Relaxed structures: Hf6CN

The amount of Cl in Hf6CN was varied, by putting it in place of one C atom in cells of 48 and 32 atoms. In each cell the atoms and the lattice relaxed.

Cl substituting for C in Hf6CN (P-31c), 16.7% Cl, relaxed in r2SCAN:
{"group": "R32", "cell": {"a": 9.739, "c": 31.489}, "sites": [["C", "6c", 0, 0, 0.3336], ["C", "9e", 0, 0.3336, 0.5], ["Cl", "3a", 0, 0, 0], ["Hf", "18f", 0.0986, 0.8805, 0.7081], ["Hf", "18f", 0.0994, 0.5546, 0.7128], ["Hf", "18f", 0.1012, 0.5504, 0.5423], ["Hf", "18f", 0.1032, 0.553, 0.2077], ["Hf", "18f", 0.104, 0.5507, 0.8757], ["Hf", "18f", 0.1063, 0.8899, 0.376], ["N", "18f", 0.0001, 0.6614, 0.9161]]}

Cl substituting for C in Hf6CN (P-31c), 16.7% Cl, relaxed in PBEsol:
{"group": "R32", "cell": {"a": 9.652, "c": 31.293}, "sites": [["C", "6c", 0, 0, 0.1663], ["C", "9d", 0, 0.3335, 0], ["Cl", "3b", 0, 0, 0.5], ["Hf", "18f", 0.0991, 0.5535, 0.2127], ["Hf", "18f", 0.0993, 0.8807, 0.2081], ["Hf", "18f", 0.1017, 0.5509, 0.0423], ["Hf", "18f", 0.1038, 0.5534, 0.7078], ["Hf", "18f", 0.1048, 0.5511, 0.3757], ["Hf", "18f", 0.1069, 0.89, 0.8761], ["N", "18f", 0.0003, 0.6617, 0.416]]}

Cl substituting for C in Hf6CN (P-31c), 25% Cl, relaxed in r2SCAN:
{"group": "P312", "cell": {"a": 5.628, "c": 21.052}, "sites": [["C", "1d", "1/3", "2/3", 0.5], ["C", "2i", "2/3", "1/3", 0.2527], ["Cl", "1c", "1/3", "2/3", 0], ["Hf", "6l", 0.0126, 0.3327, 0.4375], ["Hf", "6l", 0.3264, 0.0113, 0.9302], ["Hf", "6l", 0.333, 0.0126, 0.6846], ["Hf", "6l", 0.3346, 0.0127, 0.1898], ["N", "2g", 0, 0, 0.1294], ["N", "2g", 0, 0, 0.3764]]}

Cl substituting for C in Hf6CN (P-31c), 25% Cl, relaxed in PBEsol:
{"group": "P312", "cell": {"a": 5.579, "c": 20.905}, "sites": [["C", "1d", "1/3", "2/3", 0.5], ["C", "2i", "2/3", "1/3", 0.2527], ["Cl", "1c", "1/3", "2/3", 0], ["Hf", "6l", 0.0116, 0.3326, 0.4375], ["Hf", "6l", 0.3274, 0.0124, 0.9305], ["Hf", "6l", 0.3328, 0.0115, 0.6846], ["Hf", "6l", 0.3344, 0.0116, 0.1898], ["N", "2g", 0, 0, 0.1294], ["N", "2g", 0, 0, 0.3764]]}

Cl substituting for C in Hf6CN (P-31c), 25% Cl, relaxed in HSE06:
{"group": "P312", "cell": {"a": 5.639, "c": 21.095}, "sites": [["C", "1d", "1/3", "2/3", 0.5], ["C", "2i", "2/3", "1/3", 0.2526], ["Cl", "1c", "1/3", "2/3", 0], ["Hf", "6l", 0.0138, 0.3328, 0.4374], ["Hf", "6l", 0.3248, 0.0094, 0.9301], ["Hf", "6l", 0.3332, 0.0137, 0.6845], ["Hf", "6l", 0.3349, 0.0143, 0.1897], ["N", "2g", 0, 0, 0.1294], ["N", "2g", 0, 0, 0.3764]]}

Cl substituting for C in Hf6CN (P-31c), 25% Cl, relaxed in HSE03:
{"group": "P312", "cell": {"a": 5.641, "c": 21.102}, "sites": [["C", "1d", "1/3", "2/3", 0.5], ["C", "2i", "2/3", "1/3", 0.2526], ["Cl", "1c", "1/3", "2/3", 0], ["Hf", "6l", 0.0137, 0.3328, 0.4374], ["Hf", "6l", 0.325, 0.0098, 0.9301], ["Hf", "6l", 0.3332, 0.0136, 0.6845], ["Hf", "6l", 0.3348, 0.014, 0.1898], ["N", "2g", 0, 0, 0.1294], ["N", "2g", 0, 0, 0.3764]]}
